Relaxed structures from a DFT study of interstitial As in BN (F-43m)

They can include metastable forms, forms that only their symmetry keeps from distorting, and reference structures, such as a clean host or a free molecule. Many lattices were held, and may come from another functional.

A supercell with the defect (1 As, 32 B and 32 N atoms, charge -1), relaxed in r2SCAN:
65
Lattice="0 7.2267 0 -7.2267 0 0 0 0 7.2267" pbc="T T T"
B -1.847 1.811 0.001
B -3.609 3.573 0.001
B -0.001 3.593 0.001
B -1.827 5.419 0.001
B -0.134 0.159 0.157
B -5.466 1.818 0.219
B -5.261 5.286 0.157
B -3.602 7.181 0.218
N -0.92 2.719 0.907
N -6.321 4.478 0.94
N -2.701 4.5 0.907
N -0.942 6.325 0.94
N -2.657 0.899 0.988
N -4.521 2.763 0.988
N -6.418 0.963 1.068
N -4.457 6.229 1.068
B -3.595 1.825 1.835
B -5.422 3.622 1.846
B -1.803 3.617 1.8
B -0.009 5.411 1.809
B -1.798 7.224 1.846
B -0.045 1.84 1.87
B -3.581 5.375 1.87
B -5.439 7.208 1.865
N -4.509 0.911 2.706
N -0.919 0.909 2.714
N -6.345 2.743 2.71
N -2.69 2.73 2.711
N -4.511 4.502 2.714
N -0.906 4.514 2.712
N -6.347 6.3 2.718
N -2.677 6.302 2.71
B -0.041 0.006 3.58
B -1.774 1.809 3.588
B -5.439 1.858 3.558
B -3.611 3.646 3.588
B 0 3.606 3.612
B -5.414 5.379 3.58
B -1.814 5.42 3.612
B -3.562 7.208 3.558
N -2.631 0.92 4.419
N -6.386 0.952 4.363
N -4.5 2.789 4.419
N -4.468 6.261 4.363
N -0.902 2.714 4.52
N -6.332 4.469 4.492
N -2.706 4.518 4.52
N -0.951 6.314 4.492
B -5.316 0.104 5.018
B -3.545 1.875 5.227
B -0.117 5.303 5.324
B -1.836 0.021 5.42
B -7.221 1.803 5.414
B -5.399 3.584 5.42
B -1.831 3.589 5.429
B -3.617 5.426 5.414
N -4.457 0.963 5.679
N -0.959 0.951 6.336
N -6.3 2.671 6.344
N -2.74 2.68 6.312
N -4.469 4.461 6.336
N -0.951 4.469 6.321
N -2.749 6.347 6.344
As -6.236 6.41 6.318
N -4.601 0.819 6.976

A supercell with the defect (1 As, 108 B and 108 N atoms, charge -1), relaxed in r2SCAN:
217
Lattice="0 10.84 0 -10.84 0 0 0 0 10.84" pbc="T T T"
B -3.623 0.002 0.002
B -5.436 1.789 0.007
B -1.839 1.839 0.002
B -10.833 3.601 0.004
B -7.243 3.596 0.007
B -3.626 3.616 -0.001
B -9.031 5.409 0.002
B -5.416 5.406 -0.001
B -1.811 5.412 0
B -7.193 7.193 0.002
B -3.62 7.221 0
B 0 7.214 0.003
B -5.431 9.039 0.004
B -1.818 9.032 0.003
B -0.133 0.165 0.168
B -9.078 1.823 0.226
B -8.868 8.9 0.168
B -7.209 10.794 0.226
N -2.727 0.91 0.912
N -4.524 2.712 0.905
N -0.923 2.727 0.923
N -9.939 4.519 0.913
N -6.321 4.508 0.905
N -2.718 4.519 0.904
N -8.122 6.306 0.912
N -4.513 6.315 0.904
N -0.909 6.317 0.905
N -6.305 8.11 0.923
N -2.716 8.124 0.905
N -4.513 9.933 0.913
N -6.256 0.896 1.004
N -8.136 2.776 1.004
N -9.928 8.08 0.957
N -0.952 9.944 0.957
N -10.034 0.968 1.09
N -8.064 9.838 1.09
B -1.842 -0.001 1.841
B -3.619 1.811 1.813
B -5.419 3.613 1.809
B -1.817 3.624 1.81
B -7.221 5.413 1.813
B -3.613 5.419 1.805
B -0.006 5.416 1.81
B -9.033 7.19 1.841
B -5.409 7.215 1.81
B -1.81 7.222 1.806
B -3.617 9.026 1.81
B -0.006 9.026 1.827
B -5.382 0 1.855
B -7.21 1.822 1.852
B -0.05 1.846 1.904
B -9.032 3.65 1.855
B -7.186 8.982 1.904
B -9.05 10.823 1.887
N -8.126 0.906 2.744
N -4.493 0.905 2.738
N -6.31 2.722 2.735
N -2.718 2.719 2.712
N -8.127 4.539 2.738
N -4.513 4.519 2.709
N -0.913 4.524 2.714
N -9.942 6.306 2.726
N -6.314 6.315 2.712
N -2.711 6.321 2.71
N -4.508 8.119 2.714
N -0.912 8.121 2.716
N -9.953 9.919 2.749
N -2.727 9.931 2.726
N -0.947 0.912 2.758
N -9.953 2.746 2.76
N -8.12 8.085 2.759
N -6.287 9.919 2.76
B -3.608 -0.001 3.625
B -9.038 1.82 3.629
B -5.405 1.813 3.622
B -1.829 1.813 3.629
B -7.219 3.627 3.622
B -3.612 3.619 3.611
B -0.01 3.633 3.63
B -9.033 5.424 3.625
B -5.413 5.42 3.611
B -1.811 5.422 3.613
B -7.219 7.204 3.629
B -3.61 7.221 3.613
B -0.006 7.217 3.616
B -9.034 9.011 3.633
B -5.399 9.022 3.63
B -1.816 9.026 3.616
B -7.212 10.835 3.629
B -0.021 10.838 3.633
N -9.947 0.907 4.517
N -6.307 0.906 4.513
N -2.717 0.907 4.517
N -8.126 2.725 4.513
N -4.504 2.72 4.514
N -0.921 2.724 4.518
N -9.945 4.533 4.516
N -6.313 4.528 4.514
N -2.712 4.521 4.516
N -8.125 6.316 4.517
N -4.511 6.32 4.516
N -0.91 6.32 4.517
N -9.944 8.112 4.519
N -6.308 8.111 4.518
N -2.712 8.122 4.517
N -8.125 9.925 4.517
N -4.5 9.927 4.516
N -0.92 9.928 4.519
B -1.826 0.001 5.408
B -7.213 1.819 5.401
B -3.601 1.811 5.41
B -0.017 1.821 5.402
B -9.037 3.639 5.398
B -5.408 3.624 5.408
B -1.812 3.62 5.422
B -7.222 5.431 5.41
B -3.611 5.421 5.42
B -0.005 5.419 5.417
B -9.031 7.206 5.408
B -5.412 7.22 5.422
B -1.811 7.221 5.418
B -7.212 9.015 5.402
B -3.614 9.027 5.417
B -0.011 9.021 5.411
B -9.034 10.838 5.405
B -5.393 10.836 5.398
N -8.118 0.914 6.278
N -4.483 0.908 6.287
N -0.938 0.908 6.286
N -9.949 2.748 6.273
N -6.303 2.73 6.287
N -2.71 2.718 6.321
N -8.125 4.549 6.287
N -4.51 4.522 6.32
N -0.911 4.522 6.321
N -9.942 6.306 6.309
N -6.314 6.322 6.321
N -2.711 6.321 6.323
N -8.124 8.094 6.286
N -4.511 8.121 6.321
N -0.914 8.118 6.314
N -9.95 9.922 6.288
N -6.284 9.923 6.273
N -2.727 9.93 6.309
B -9.045 1.864 7.139
B -7.168 10.827 7.139
B -3.615 0.001 7.218
B -0.038 0.008 7.159
B -5.372 1.813 7.166
B -1.813 1.811 7.22
B -3.61 3.619 7.225
B -0.004 3.622 7.217
B -7.22 3.661 7.166
B -9.031 5.417 7.218
B -5.413 5.422 7.225
B -1.81 5.418 7.226
B -7.221 7.22 7.22
B -3.614 7.222 7.226
B -0.001 7.198 7.204
B -9.024 8.994 7.159
B -5.41 9.029 7.217
B -1.834 9.031 7.204
N -6.229 0.921 8.004
N -9.998 0.958 7.95
N -8.111 2.803 8.004
N -8.074 9.875 7.951
N -2.718 0.908 8.126
N -4.508 2.717 8.116
N -0.905 2.718 8.124
N -9.937 4.512 8.127
N -6.315 4.524 8.116
N -2.712 4.518 8.129
N -8.124 6.314 8.126
N -4.514 6.321 8.129
N -0.911 6.31 8.126
N -9.942 8.077 8.077
N -6.314 8.127 8.124
N -2.723 8.122 8.126
N -4.52 9.935 8.127
N -0.955 9.93 8.077
B -8.922 0.11 8.618
B -7.148 1.884 8.823
B -0.113 8.919 8.919
B -5.438 0.022 9.02
B -1.819 0.005 9.031
B -10.827 1.806 9.02
B -3.623 1.813 9.03
B -9.01 3.594 9.02
B -5.424 3.608 9.029
B -1.809 3.615 9.031
B -7.22 5.409 9.03
B -3.621 5.411 9.033
B 0.001 5.411 9.031
B -9.028 7.213 9.031
B -5.417 7.223 9.031
B -1.832 7.201 9.036
B -7.226 9.045 9.02
B -3.621 9.033 9.031
N -8.061 0.971 9.286
N -4.525 0.905 9.935
N -0.957 0.959 9.949
N -6.338 2.695 9.92
N -2.73 2.727 9.937
N -8.128 4.507 9.935
N -4.522 4.51 9.934
N -0.902 4.51 9.938
N -9.935 6.317 9.937
N -6.305 6.302 9.937
N -2.726 6.306 9.936
N -8.073 8.075 9.949
N -4.522 8.131 9.938
N -0.948 8.084 9.93
N -2.716 9.937 9.937
As -9.845 10.027 9.93
N -9.909 2.675 9.954
N -6.357 9.963 9.954
N -8.203 0.829 10.589

A supercell with the defect (1 As, 32 B and 32 N atoms, charge -1), relaxed in HSE06 with r2SCAN's correction to the forces for the k-mesh:
65
Lattice="0 7.1949 0 -7.1949 0 0 0 0 7.1949" pbc="T T T"
B -0.132 0.161 0.154
B -5.442 1.812 0.213
B -5.231 5.26 0.154
B -3.58 7.145 0.213
N -0.915 2.704 0.9
N -6.292 4.456 0.933
N -2.688 4.477 0.9
N -0.936 6.294 0.933
N -2.644 0.893 0.98
N -4.499 2.748 0.98
N -6.388 0.957 1.062
N -4.436 6.199 1.062
B -3.577 1.815 1.821
B -5.396 3.606 1.833
B -1.791 3.601 1.788
B -0.005 5.387 1.795
B -5.411 7.176 1.85
B -1.787 7.191 1.833
B -0.043 1.833 1.859
B -3.559 5.349 1.859
N -4.488 0.904 2.692
N -0.913 0.902 2.699
N -6.316 2.729 2.695
N -2.677 2.715 2.697
N -4.49 4.479 2.699
N -0.901 4.491 2.697
N -6.318 6.269 2.704
N -2.663 6.271 2.695
B -5.41 1.849 3.538
B -3.543 7.177 3.538
B -0.039 0.003 3.56
B -1.763 1.802 3.568
B -7.193 3.59 3.591
B -3.59 3.629 3.568
B -5.389 5.354 3.56
B -1.802 5.394 3.591
N -6.357 0.946 4.34
N -4.446 6.23 4.34
N -2.618 0.913 4.398
N -4.479 2.774 4.398
N -0.896 2.699 4.498
N -6.303 4.447 4.471
N -2.693 4.496 4.498
N -0.945 6.284 4.471
B -5.289 0.103 4.983
B -3.523 1.869 5.198
B -0.115 5.277 5.296
B -1.824 0.02 5.392
B -7.185 1.793 5.386
B -5.372 3.568 5.392
B -1.82 3.572 5.401
B -3.599 5.402 5.386
N -4.437 0.956 5.652
N -0.953 0.944 6.305
N -6.27 2.656 6.314
N -2.726 2.666 6.282
N -4.448 4.439 6.305
N -0.945 4.447 6.291
N -2.736 6.317 6.314
As -6.204 6.383 6.287
N -4.583 0.809 6.941
B -1.835 1.803 7.192
B -7.192 3.577 7.19
B -3.589 3.557 7.192
B -1.815 5.395 7.19

A supercell with the defect (1 As, 32 B and 32 N atoms, charge -1), relaxed in PBEsol with r2SCAN's correction to the forces for the k-mesh:
65
Lattice="0 7.2134 0 -7.2134 0 0 0 0 7.2134" pbc="T T T"
B -0.135 0.162 0.156
B -5.459 1.819 0.213
B -5.244 5.271 0.156
B -3.587 7.161 0.213
N -0.917 2.71 0.902
N -6.31 4.467 0.935
N -2.696 4.489 0.902
N -0.939 6.309 0.935
N -2.651 0.895 0.983
N -4.511 2.755 0.983
N -6.405 0.959 1.065
N -4.447 6.214 1.065
B -3.586 1.82 1.825
B -5.41 3.615 1.838
B -1.796 3.61 1.793
B -0.005 5.401 1.799
B -1.791 7.209 1.838
B -0.044 1.838 1.864
B -3.568 5.362 1.864
B -5.425 7.194 1.853
N -4.5 0.906 2.698
N -0.916 0.904 2.706
N -6.332 2.736 2.702
N -2.684 2.722 2.704
N -4.502 4.49 2.706
N -0.903 4.503 2.705
N -6.335 6.285 2.711
N -2.67 6.287 2.702
B -5.423 1.854 3.547
B -3.552 7.196 3.547
B -0.04 0.002 3.569
B -1.767 1.808 3.576
B -7.211 3.6 3.601
B -3.598 3.639 3.576
B -5.404 5.366 3.569
B -1.807 5.408 3.601
N -6.375 0.95 4.35
N -4.456 6.244 4.35
N -2.625 0.915 4.409
N -4.491 2.781 4.409
N -0.898 2.706 4.51
N -6.318 4.458 4.483
N -2.7 4.508 4.51
N -0.948 6.301 4.483
B -5.302 0.104 4.99
B -3.53 1.877 5.212
B -0.116 5.29 5.309
B -1.829 0.02 5.406
B -7.203 1.797 5.4
B -5.386 3.577 5.406
B -1.825 3.581 5.415
B -3.609 5.416 5.4
N -4.448 0.958 5.666
N -0.956 0.946 6.321
N -6.286 2.662 6.33
N -2.734 2.672 6.299
N -4.46 4.45 6.321
N -0.947 4.459 6.308
N -2.744 6.334 6.33
As -6.216 6.403 6.304
N -4.596 0.81 6.96
B -1.841 1.808 7.211
B -7.21 3.587 7.209
B -3.598 3.565 7.211
B -1.819 5.409 7.209
